Relaxed structures: AlGaSe2Te

Superlattices of AlGaSe2Te and SbGaSe2Te were built with (0001) interfaces. Each has n planes of Al and then n of Sb, and n was varied. Indices refer to the conventional cell of the ordered crystal (R3m). Each stands free: its atoms and lattice relaxed, so the two kinds of layer share one in-plane lattice. The two pure crystals are given unstrained, in the same structure.

AlGaSe2Te (R3m), relaxed in HSE06+D3 (VASP):
{"group": "R3m", "cell": {"a": 3.841, "c": 29.476}, "sites": [["Al", "3a", 0, 0, 0.7318], ["Ga", "3a", 0, 0, 0.209], ["Se", "3a", 0, 0, 0.3578], ["Se", "3a", 0, 0, 0.579], ["Te", "3a", 0, 0, 0.1225]]}

AlSbGa2Se4Te2 (R3m), 1 + 1 superlattice, unstable to distortion according to a learned potential, relaxed in rev-vdW-DF2 (VASP):
{"group": "R3m", "cell": {"a": 3.949, "c": 59.824}, "sites": [["Al", "3a", 0, 0, 0.3347], ["Ga", "3a", 0, 0, 0.0908], ["Ga", "3a", 0, 0, 0.5967], ["Sb", "3a", 0, 0, 0.8349], ["Se", "3a", 0, 0, 0.0216], ["Se", "3a", 0, 0, 0.4063], ["Se", "3a", 0, 0, 0.5289], ["Se", "3a", 0, 0, 0.9118], ["Te", "3a", 0, 0, 0.1341], ["Te", "3a", 0, 0, 0.64]]}

AlSbGa2Se4Te2 (R3m), 1 + 1 superlattice, unstable to distortion according to a learned potential, relaxed in r2SCAN+D3(BJ) (VASP):
{"group": "R3m", "cell": {"a": 3.917, "c": 59.757}, "sites": [["Al", "3a", 0, 0, 0.0656], ["Ga", "3a", 0, 0, 0.3088], ["Ga", "3a", 0, 0, 0.8031], ["Sb", "3a", 0, 0, 0.5653], ["Se", "3a", 0, 0, 0.3791], ["Se", "3a", 0, 0, 0.4874], ["Se", "3a", 0, 0, 0.8717], ["Se", "3a", 0, 0, 0.9928], ["Te", "3a", 0, 0, 0.266], ["Te", "3a", 0, 0, 0.7603]]}

AlSbGa2Se4Te2 (R3m), 2 + 2 superlattice, unstable to distortion according to a learned potential, relaxed in HSE06+D3 (VASP):
{"group": "R3m", "cell": {"a": 3.912, "c": 120.71}, "sites": [["Al", "3a", 0, 0, 0.4658], ["Al", "3a", 0, 0, 0.7182], ["Ga", "3a", 0, 0, 0.0975], ["Ga", "3a", 0, 0, 0.3499], ["Ga", "3a", 0, 0, 0.5972], ["Ga", "3a", 0, 0, 0.8448], ["Sb", "3a", 0, 0, 0.2159], ["Sb", "3a", 0, 0, 0.9683], ["Se", "3a", 0, 0, 0.0078], ["Se", "3a", 0, 0, 0.0613], ["Se", "3a", 0, 0, 0.2552], ["Se", "3a", 0, 0, 0.3148], ["Se", "3a", 0, 0, 0.5028], ["Se", "3a", 0, 0, 0.5624], ["Se", "3a", 0, 0, 0.7554], ["Se", "3a", 0, 0, 0.8089], ["Te", "3a", 0, 0, 0.1186], ["Te", "3a", 0, 0, 0.371], ["Te", "3a", 0, 0, 0.6183], ["Te", "3a", 0, 0, 0.8659]]}

AlSbGa2Se4Te2 (R3m), 2 + 2 superlattice, unstable to distortion according to a learned potential, relaxed in rev-vdW-DF2 (VASP):
{"group": "R3m", "cell": {"a": 3.952, "c": 119.455}, "sites": [["Al", "3a", 0, 0, 0.1188], ["Al", "3a", 0, 0, 0.866], ["Ga", "3a", 0, 0, 0.244], ["Ga", "3a", 0, 0, 0.497], ["Ga", "3a", 0, 0, 0.7497], ["Ga", "3a", 0, 0, 0.9967], ["Sb", "3a", 0, 0, 0.3688], ["Sb", "3a", 0, 0, 0.6161], ["Se", "3a", 0, 0, 0.1547], ["Se", "3a", 0, 0, 0.2095], ["Se", "3a", 0, 0, 0.4073], ["Se", "3a", 0, 0, 0.4622], ["Se", "3a", 0, 0, 0.6543], ["Se", "3a", 0, 0, 0.7158], ["Se", "3a", 0, 0, 0.9018], ["Se", "3a", 0, 0, 0.9632], ["Te", "3a", 0, 0, 0.0184], ["Te", "3a", 0, 0, 0.2657], ["Te", "3a", 0, 0, 0.5187], ["Te", "3a", 0, 0, 0.7714]]}

AlSbGa2Se4Te2 (R3m), 2 + 2 superlattice, unstable to distortion according to a learned potential, relaxed in r2SCAN+D3(BJ) (VASP):
{"group": "R3m", "cell": {"a": 3.919, "c": 119.353}, "sites": [["Al", "3a", 0, 0, 0.1186], ["Al", "3a", 0, 0, 0.866], ["Ga", "3a", 0, 0, 0.2443], ["Ga", "3a", 0, 0, 0.4972], ["Ga", "3a", 0, 0, 0.7497], ["Ga", "3a", 0, 0, 0.9968], ["Sb", "3a", 0, 0, 0.3686], ["Sb", "3a", 0, 0, 0.6161], ["Se", "3a", 0, 0, 0.1551], ["Se", "3a", 0, 0, 0.2092], ["Se", "3a", 0, 0, 0.4076], ["Se", "3a", 0, 0, 0.4618], ["Se", "3a", 0, 0, 0.6548], ["Se", "3a", 0, 0, 0.7154], ["Se", "3a", 0, 0, 0.9023], ["Se", "3a", 0, 0, 0.9629], ["Te", "3a", 0, 0, 0.0182], ["Te", "3a", 0, 0, 0.2657], ["Te", "3a", 0, 0, 0.5186], ["Te", "3a", 0, 0, 0.7712]]}

SbGaSe2Te (R3m), unstable to distortion according to a learned potential, relaxed in HSE06+D3 (VASP):
{"group": "R3m", "cell": {"a": 4.004, "c": 30.615}, "sites": [["Ga", "3a", 0, 0, 0.1873], ["Sb", "3a", 0, 0, 0.6686], ["Se", "3a", 0, 0, 0.0522], ["Se", "3a", 0, 0, 0.8212], ["Te", "3a", 0, 0, 0.2707]]}

SbGaSe2Te (R3m), unstable to distortion according to a learned potential, relaxed in rev-vdW-DF2 (VASP):
{"group": "R3m", "cell": {"a": 4.045, "c": 30.306}, "sites": [["Ga", "3a", 0, 0, 0.2149], ["Sb", "3a", 0, 0, 0.7298], ["Se", "3a", 0, 0, 0.3441], ["Se", "3a", 0, 0, 0.5822], ["Te", "3a", 0, 0, 0.1291]]}

SbGaSe2Te (R3m), unstable to distortion according to a learned potential, relaxed in r2SCAN+D3(BJ) (VASP):
{"group": "R3m", "cell": {"a": 4.01, "c": 30.332}, "sites": [["Ga", "3a", 0, 0, 0.214], ["Sb", "3a", 0, 0, 0.7305], ["Se", "3a", 0, 0, 0.3457], ["Se", "3a", 0, 0, 0.5802], ["Te", "3a", 0, 0, 0.1296]]}
